Relaxed structures: Ni2Ge

In Ni2Ge at 10 GPa, every Ge atom was replaced by Si or In. Each began in the structure of Ni2Ge, and the atoms and the lattice relaxed at 10 GPa within its symmetry.

Ni2Si (P63/mmc), at 10 GPa, relaxed in PBE (VASP):
{"group": "P6_3/mmc", "cell": {"a": 3.862, "c": 4.895}, "sites": [["Ni", "2a", 0, 0, 0], ["Ni", "2d", "1/3", "2/3", 0.75], ["Si", "2c", "1/3", "2/3", 0.25]]}

Ni2In (P63/mmc), at 10 GPa, relaxed in PBE (VASP):
{"group": "P6_3/mmc", "cell": {"a": 4.235, "c": 5.135}, "sites": [["In", "2c", "1/3", "2/3", 0.25], ["Ni", "2a", 0, 0, 0], ["Ni", "2d", "1/3", "2/3", 0.75]]}
